Relaxed structures: In4GaAlN6

One point defect at a time was put into In4GaAlN6: N vacancy (site 4 of 6); In vacancy (site 3 of 4); Ga-on-In antisite (site 4 of 4). The perfect cell has 36 atoms. Its lattice was held, and the atoms relaxed.

In4GaAlN6 (P3m1), relaxed in LDA (VASP):
{"group": "P3m1", "cell": {"a": 3.373, "c": 16.579}, "sites": [["Al", "1b", "1/3", "2/3", 0.3312], ["Ga", "1b", "1/3", "2/3", 0.007], ["In", "1b", "1/3", "2/3", 0.6666], ["In", "1c", "2/3", "1/3", 0.1695], ["In", "1c", "2/3", "1/3", 0.4906], ["In", "1c", "2/3", "1/3", 0.8428], ["N", "1b", "1/3", "2/3", 0.1222], ["N", "1b", "1/3", "2/3", 0.4432], ["N", "1b", "1/3", "2/3", 0.795], ["N", "1c", "2/3", "1/3", 0.2999], ["N", "1c", "2/3", "1/3", 0.619], ["N", "1c", "2/3", "1/3", 0.9729]]}

A neutral N vacancy (site 4 of 6) in In4GaAlN6 (P3m1), 36-atom cell, relaxed in LDA (VASP) (doubtful: the result may have an error that comes from the set-up or the analysis):
{"group": "P31m", "cell": {"a": 5.841, "c": 16.579}, "sites": [["Al", "1a", 0, 0, 0.6788], ["Al", "2b", "1/3", "2/3", 0.6664], ["Ga", "1a", 0, 0, 0.9938], ["Ga", "2b", "1/3", "2/3", 0.9935], ["In", "1a", 0, 0, 0.3307], ["In", "2b", "1/3", "2/3", 0.3352], ["In", "3c", 0, 0.3086, 0.51], ["In", "3c", 0, 0.334, 0.8313], ["In", "3c", 0, 0.3352, 0.1574], ["N", "1a", 0, 0, 0.2031], ["N", "1a", 0, 0, 0.8771], ["N", "2b", "1/3", "2/3", 0.2064], ["N", "2b", "1/3", "2/3", 0.5546], ["N", "2b", "1/3", "2/3", 0.877], ["N", "3c", 0, 0.3299, 0.6973], ["N", "3c", 0, 0.3305, 0.3821], ["N", "3c", 0, 0.3339, 0.0264]]}

A neutral In vacancy (site 3 of 4) in In4GaAlN6 (P3m1), 36-atom cell, spin-polarized, relaxed in LDA (VASP):
{"group": "P31m", "cell": {"a": 5.841, "c": 16.579}, "sites": [["Al", "3c", 0, 0.6667, 0.6696], ["Ga", "3c", 0, 0.6667, 0.994], ["In", "1a", 0, 0, 0.5106], ["In", "1a", 0, 0, 0.8314], ["In", "2b", "1/3", "2/3", 0.155], ["In", "2b", "1/3", "2/3", 0.5096], ["In", "2b", "1/3", "2/3", 0.831], ["In", "3c", 0, 0.6691, 0.3325], ["N", "1a", 0, 0, 0.016], ["N", "1a", 0, 0, 0.3826], ["N", "1a", 0, 0, 0.7005], ["N", "2b", "1/3", "2/3", 0.0261], ["N", "2b", "1/3", "2/3", 0.3816], ["N", "2b", "1/3", "2/3", 0.7005], ["N", "3c", 0, 0.6527, 0.2068], ["N", "3c", 0, 0.6658, 0.8777], ["N", "3c", 0, 0.6661, 0.5575]]}

A neutral Ga-on-In antisite (site 4 of 4) in In4GaAlN6 (P3m1), 36-atom cell, relaxed in LDA (VASP):
{"group": "P31m", "cell": {"a": 5.841, "c": 16.579}, "sites": [["Al", "1a", 0, 0, 0.6683], ["Al", "2b", "1/3", "2/3", 0.6667], ["Ga", "1a", 0, 0, 0.3347], ["Ga", "1a", 0, 0, 0.9935], ["Ga", "2b", "1/3", "2/3", 0.9952], ["In", "2b", "1/3", "2/3", 0.3333], ["In", "3c", 0, 0.3274, 0.1605], ["In", "3c", 0, 0.3297, 0.5061], ["In", "3c", 0, 0.3345, 0.8306], ["N", "1a", 0, 0, 0.2164], ["N", "1a", 0, 0, 0.5564], ["N", "1a", 0, 0, 0.8777], ["N", "2b", "1/3", "2/3", 0.2052], ["N", "2b", "1/3", "2/3", 0.5536], ["N", "2b", "1/3", "2/3", 0.8793], ["N", "3c", 0, 0.3104, 0.3763], ["N", "3c", 0, 0.3312, 0.0295], ["N", "3c", 0, 0.3343, 0.6991]]}
